Trigonal LiCaSeCl from first principles

This crystal was modelled from LiMgSeCl (R3m) by replacing Mg by Ca.

How was it computed?
Structure relaxed by r2SCAN in the program VASP. Also run on that structure: the hybrid HSE06 (VASP). Relaxed separately: PBEsol (GPAW).

Computing times, on virtual CPUs of a shared Intel Xeon server
Method | k-points | One run
r2SCAN (VASP) | 8×8×8 | not given
PBEsol (GPAW) | 8×8×8 | 2.3 min on 2 CPUs
rSCAN (GPAW) | 8×8×8 | 8 min on 2 CPUs
TASK (GPAW) | 8×8×8 | 5.6 min on 2 CPUs
DD-PBE0 (VASP) | 5×5×5 | not given
HSE06 (VASP) | 4×4×4 | not given
RPA@r2SCAN (VASP) | n/a | not given
HSE06+BSE (VASP) | 8×8×8 | not given
One run is the wall time to compute the 4-atom cell from scratch, at fixed geometry with those k-points, plus any analysis of its bands, orbitals and charges, which differs between methods. One run of DD-PBE0 (VASP) leaves out the run for its permittivity. Semilocal runs correct the energies, forces and stresses of HSE06 (VASP) for a coarse k-mesh, and a single run's time leaves them out. The time of a method with +BSE in its name includes its semilocal bands and screening, but not the run whose gap it borrows. The RPA's time for a cell covers about twenty starts of its program, on the primitive cell and several k-meshes, which count as one run.

A machine-learned potential finds that this structure, once disturbed, distorts and gains at least 17 meV per atom. The HSE06 k-mesh is coarse, which can put its gap about 0.05 eV off.

What does the calculation predict?
Property | Method and value
Band gap (eV) | r2SCAN gives 3.54, HSE06 gives 4.02, PBEsol gives 2.95
Formation energy (eV/atom) | r2SCAN gives −1.929, PBEsol gives −1.691
Volume per atom (Å³) | r2SCAN gives 29.96, PBEsol gives 29.30
Harmonic-mean electron mass (m_e) | r2SCAN gives 0.426, HSE06 gives 0.412

In r2SCAN the gap is indirect; the valence edge is mainly Se p; the conduction edge is mainly Cl s and Se s. TASK in the program GPAW disagrees on the band gap, giving 5.67 eV. The hybrid DD-PBE0 in the program VASP disagrees on the band gap, giving 5.11 eV. Excitons were added by the Bethe-Salpeter equation (HSE06+BSE, in VASP), on r2SCAN bands moved rigidly to the gap of HSE06. In tests, such excitons' binding energies lay 10 to 90% above those of published calculations. The ions are held still. In a polar crystal their screening weakens the real binding, at times severalfold if it is well under 1 eV. The equation's k-mesh and limited bands can put its refractive index 5% off, or 10% near the absorption edge. HSE06's gap is often 1 to 3 eV too narrow in a wide-gap crystal, and about 1 eV in a thin film, which puts the excitons too low by as much, and an index up to 15% too high. In HSE06+BSE, the lowest direct exciton's binding energy is 0.84 eV, the lowest bright exciton's energy is 3.34 eV and the mean refractive index at 589 nm is 2.01. The binding energy counts from the smallest direct gap, and that exciton is dark or weak.

What is known of its stability?
At 0 K, PBEsol in the program VASP finds no imaginary vibration at the zone centre, though the machine-learned potential PET-OMAD-S finds it unstable, with imaginary vibration at the zone centre (down to 48i cm⁻¹). The RPA's numerical error is about 5 meV per atom in a crystal with a clear gap and 15 in one without, or at times three times that, so it doesn't resolve smaller differences. In RPA@r2SCAN (VASP), at the r2SCAN geometry, this crystal's formation energy from the elements is −1.899 eV/atom.

Where are the atoms?
Trigonal, R3m (No. 160, hexagonal axes), with a = 4.461 Å, c = 20.861 Å
Li 3a (0, 0, 0.9976)
Ca 3a (0, 0, 0.4989)
Cl 3a (0, 0, 0.3686)
Se 3a (0, 0, 0.8791)

Li has 3 Cl at 2.69 and 1 Se at 2.47 Å; Ca has 1 Cl at 2.72 and 3 Se at 2.76 Å.